Relaxed structures: MoIr

In MoIr, every Ir atom was replaced by Al or Cu. Each began in the structure of MoIr, and the atoms and the lattice relaxed within its symmetry.

MoIr (Pmma), relaxed in optB86b-vdW (VASP):
{"group": "Pmma", "cell": {"a": 4.435, "b": 2.764, "c": 4.83}, "sites": [["Ir", "2f", 0.25, 0.5, 0.3248], ["Mo", "2e", 0.25, 0, 0.8296]]}

MoIr (Pmma), relaxed in r2SCAN+SOC (our DFT code):
{"group": "Pmma", "cell": {"a": 4.424, "b": 2.76, "c": 4.826}, "sites": [["Ir", "2f", 0.25, 0.5, 0.3248], ["Mo", "2e", 0.25, 0, 0.8296]]}

MoIr (Pmma), relaxed in OFR2 (VASP):
{"group": "Pmma", "cell": {"a": 4.416, "b": 2.752, "c": 4.81}, "sites": [["Ir", "2f", 0.25, 0.5, 0.3247], ["Mo", "2e", 0.25, 0, 0.8295]]}

MoIr (Pmma), relaxed in HSE06 (our DFT code):
{"group": "Pmma", "cell": {"a": 4.413, "b": 2.74, "c": 4.792}, "sites": [["Ir", "2f", 0.25, 0.5, 0.3235], ["Mo", "2e", 0.25, 0, 0.8292]]}

MoAl (Pmma), unstable to distortion according to a learned potential, relaxed in r2SCAN (our DFT code):
{"group": "Pmma", "cell": {"a": 4.534, "b": 2.717, "c": 4.92}, "sites": [["Al", "2f", 0.25, 0.5, 0.3494], ["Mo", "2e", 0.25, 0, 0.8517]]}

MoAl (Pmma), unstable to distortion according to a learned potential, relaxed in optB86b-vdW (VASP):
{"group": "Pmma", "cell": {"a": 4.543, "b": 2.725, "c": 4.906}, "sites": [["Al", "2f", 0.25, 0.5, 0.347], ["Mo", "2e", 0.25, 0, 0.8501]]}

MoAl (Pmma), unstable to distortion according to a learned potential, relaxed in r2SCAN+SOC (our DFT code):
{"group": "Pmma", "cell": {"a": 4.535, "b": 2.717, "c": 4.92}, "sites": [["Al", "2f", 0.25, 0.5, 0.3494], ["Mo", "2e", 0.25, 0, 0.8516]]}

MoAl (Pmma), unstable to distortion according to a learned potential, relaxed in OFR2 (VASP):
{"group": "Pmma", "cell": {"a": 4.522, "b": 2.711, "c": 4.895}, "sites": [["Al", "2f", 0.25, 0.5, 0.3483], ["Mo", "2e", 0.25, 0, 0.8508]]}

MoAl (Pmma), unstable to distortion according to a learned potential, relaxed in HSE06 (our DFT code):
{"group": "Pmma", "cell": {"a": 4.514, "b": 2.7, "c": 4.927}, "sites": [["Al", "2f", 0.25, 0.5, 0.3516], ["Mo", "2e", 0.25, 0, 0.8548]]}

MoCu (Pmma), unstable to distortion according to a learned potential, relaxed in optB86b-vdW (VASP):
{"group": "Pmma", "cell": {"a": 4.386, "b": 2.614, "c": 4.767}, "sites": [["Cu", "2f", 0.25, 0.5, 0.3551], ["Mo", "2e", 0.25, 0, 0.8447]]}

MoCu (Pmma), unstable to distortion according to a learned potential, relaxed in r2SCAN+SOC (our DFT code):
{"group": "Pmma", "cell": {"a": 4.361, "b": 2.627, "c": 4.752}, "sites": [["Cu", "2f", 0.25, 0.5, 0.356], ["Mo", "2e", 0.25, 0, 0.8445]]}

MoCu (Pmma), unstable to distortion according to a learned potential, relaxed in OFR2 (VASP):
{"group": "Pmma", "cell": {"a": 4.353, "b": 2.615, "c": 4.733}, "sites": [["Cu", "2f", 0.25, 0.5, 0.3552], ["Mo", "2e", 0.25, 0, 0.8439]]}

MoCu (Pmma), unstable to distortion according to a learned potential, relaxed in HSE06 (our DFT code):
{"group": "Pmma", "cell": {"a": 4.347, "b": 2.633, "c": 4.775}, "sites": [["Cu", "2f", 0.25, 0.5, 0.3594], ["Mo", "2e", 0.25, 0, 0.8509]]}

MoCu (Pmma), held on the lattice of MoIr, relaxed in r2SCAN (our DFT code):
{"group": "Pmma", "cell": {"a": 4.426, "b": 2.759, "c": 4.824}, "sites": [["Cu", "2f", 0.25, 0.5, 0.3555], ["Mo", "2e", 0.25, 0, 0.8465]]}

MoCu (Pmma), held on the lattice of MoIr, relaxed in PBEsol (our DFT code):
{"group": "Pmma", "cell": {"a": 4.407, "b": 2.747, "c": 4.798}, "sites": [["Cu", "2f", 0.25, 0.5, 0.3534], ["Mo", "2e", 0.25, 0, 0.8451]]}

MoCu (Pmma), held on the lattice of MoIr, relaxed in optB86b-vdW (VASP):
{"group": "Pmma", "cell": {"a": 4.435, "b": 2.765, "c": 4.829}, "sites": [["Cu", "2f", 0.25, 0.5, 0.3537], ["Mo", "2e", 0.25, 0, 0.846]]}

MoCu (Pmma), held on the lattice of MoIr, relaxed in r2SCAN+SOC (our DFT code):
{"group": "Pmma", "cell": {"a": 4.424, "b": 2.76, "c": 4.826}, "sites": [["Cu", "2f", 0.25, 0.5, 0.3555], ["Mo", "2e", 0.25, 0, 0.8465]]}

MoCu (Pmma), held on the lattice of MoIr, relaxed in OFR2 (VASP):
{"group": "Pmma", "cell": {"a": 4.416, "b": 2.752, "c": 4.81}, "sites": [["Cu", "2f", 0.25, 0.5, 0.3549], ["Mo", "2e", 0.25, 0, 0.8461]]}

MoCu (Pmma), held on the lattice of MoIr, relaxed in HSE06 (our DFT code):
{"group": "Pmma", "cell": {"a": 4.413, "b": 2.74, "c": 4.792}, "sites": [["Cu", "2f", 0.25, 0.5, 0.3573], ["Mo", "2e", 0.25, 0, 0.8517]]}

MoCu (Pmma), held on the lattice of MoIr, relaxed in LDA (SIESTA):
{"group": "Pmma", "cell": {"a": 4.388, "b": 2.737, "c": 4.77}, "sites": [["Cu", "2f", 0.25, 0.5, 0.3537], ["Mo", "2e", 0.25, 0, 0.8442]]}
